Computed properties of Ag2CdSiS3Te (Pm)

Ag2CdSiS3Te was derived from Ag2CdSiS3Te (Cm) by rearranging the Ag and Cd atoms into a pattern of space group Pm.

VASP relaxed the cell in HSE06, with PBE PAW potentials (Si, S, Ag, Cd, Te_GW), a 450 eV cutoff, Gaussian smearing of 0.02 eV, 25% exact exchange screened at 0.2 1/Å, and energies, forces and stresses corrected to twice the k-points along each axis by r2SCAN's change. A copy was also relaxed with r2SCAN (VASP).

Computing times, on virtual CPUs of a shared Intel Xeon server
Method | k-points | One run
HSE06 (VASP) | 2×2×2 | 5.7 min on 12 CPUs
r2SCAN (VASP) | 4×4×4 | 4.5 min on 6 CPUs
TASK (VASP) | 4×4×4 | 4 min on 4 CPUs
r2SCAN0 (VASP) | 2×2×2 | 3.1 min on 16 CPUs
One run is the wall time to compute the 16-atom cell from scratch, at fixed geometry with those k-points, plus any analysis of its bands, orbitals and charges, which differs between methods. Semilocal runs correct the energies, forces and stresses of HSE06 (VASP) for a coarse k-mesh, and a single run's time leaves them out.

Spin-orbit coupling is left out of the properties listed below, though the crystal holds Te. The formation energy's elemental references include the S8 molecule. The HSE06 k-mesh is coarse, which can put its gap about 0.1 eV off.

The crystal is monoclinic (Pm). Its primitive cell in extended XYZ format, in Å:
16
Lattice="-2.9192 2.8082 5.5076 3.1728 -3.0522 5.5572 5.8623 6.094 0" pbc="T T T"
Si -1.411 1.357 2.933
Si 1.805 4.131 8.521
S -0.125 0.121 1.668
S 2.989 2.991 7.233
S 3.36 0.156 4.168
S 3.263 6.13 4.124
S 5.836 2.73 4.168
S -0.137 2.596 4.124
Ag 4.388 4.316 5.581
Ag 1.72 1.542 5.581
Ag 1.511 -1.454 2.928
Ag 1.389 4.53 2.947
Cd -1.529 4.232 5.489
Cd 1.574 7.458 5.489
Te 0.319 -0.307 7.05
Te 3.17 2.817 1.65

At 0 K, the machine-learned potential PET-OMat-S finds no imaginary vibration in a supercell of 32 atoms. In HSE06 another ordering, of space group P1, lies 10 meV/atom lower.

Method | Band gap (eV) | Formation energy (eV/atom) | Volume per atom (Å³)
HSE06 | 1.46 | −0.462 | 24.71
r2SCAN | 0.83 | −0.458 | 24.43

In HSE06 the gap is indirect; the valence edge is mainly Te p, Ag d and S p. r2SCAN0 typically makes a semiconductor's gap 0.7 eV too wide. The hybrid r2SCAN0 in the program VASP disagrees on the band gap, giving 2.37 eV. Local-orbital LDA in the program GPAW disagrees on the band gap, giving 0.25 eV.